Relaxed structures: Cu3AsS4

In Cu3AsS4, one Cu atom in 12 was replaced by Ti or Nb. All runs used one cell of 32 atoms, in which the atoms and the lattice relaxed.

Ti substituting for Cu in Cu3AsS4 (P-43m), 1 in 12, relaxed in r2SCAN:
{"group": "I-42m", "cell": {"a": 10.688, "c": 10.517}, "sites": [["As", "8i", 0.2465, 0.2465, 0.9954], ["Cu", "2a", 0, 0, 0], ["Cu", "4c", 0, 0.5, 0], ["Cu", "16j", 0.0099, 0.2513, 0.2507], ["S", "8i", 0.1138, 0.1138, 0.6408], ["S", "8i", 0.124, 0.124, 0.1192], ["S", "16j", 0.1188, 0.3722, 0.8708], ["Ti", "2b", 0, 0, 0.5]]}

Ti substituting for Cu in Cu3AsS4 (P-43m), 1 in 12, relaxed in PBEsol:
{"group": "I-42m", "cell": {"a": 10.599, "c": 10.427}, "sites": [["As", "8i", 0.2469, 0.2469, 0.9965], ["Cu", "2a", 0, 0, 0], ["Cu", "4c", 0, 0.5, 0], ["Cu", "16j", 0.0087, 0.2515, 0.2504], ["S", "8i", 0.1154, 0.1154, 0.6403], ["S", "8i", 0.1223, 0.1223, 0.1222], ["S", "16j", 0.1176, 0.3746, 0.8701], ["Ti", "2b", 0, 0, 0.5]]}

Nb substituting for Cu in Cu3AsS4 (P-43m), 1 in 12, relaxed in r2SCAN:
{"group": "I-42m", "cell": {"a": 10.768, "c": 10.478}, "sites": [["As", "8i", 0.2442, 0.2442, 0.9948], ["Cu", "2a", 0, 0, 0], ["Cu", "4c", 0, 0.5, 0], ["Cu", "16j", 0.0116, 0.2523, 0.2503], ["Nb", "2b", 0, 0, 0.5], ["S", "8i", 0.1144, 0.1144, 0.6433], ["S", "8i", 0.1228, 0.1228, 0.1191], ["S", "16j", 0.118, 0.3718, 0.8704]]}

Nb substituting for Cu in Cu3AsS4 (P-43m), 1 in 12, relaxed in PBEsol:
{"group": "I-42m", "cell": {"a": 10.667, "c": 10.394}, "sites": [["As", "8i", 0.2447, 0.2447, 0.9958], ["Cu", "2a", 0, 0, 0], ["Cu", "4c", 0, 0.5, 0], ["Cu", "16j", 0.0101, 0.2523, 0.2503], ["Nb", "2b", 0, 0, 0.5], ["S", "8i", 0.1165, 0.1165, 0.6424], ["S", "8i", 0.1213, 0.1213, 0.1222], ["S", "16j", 0.1169, 0.3743, 0.8698]]}
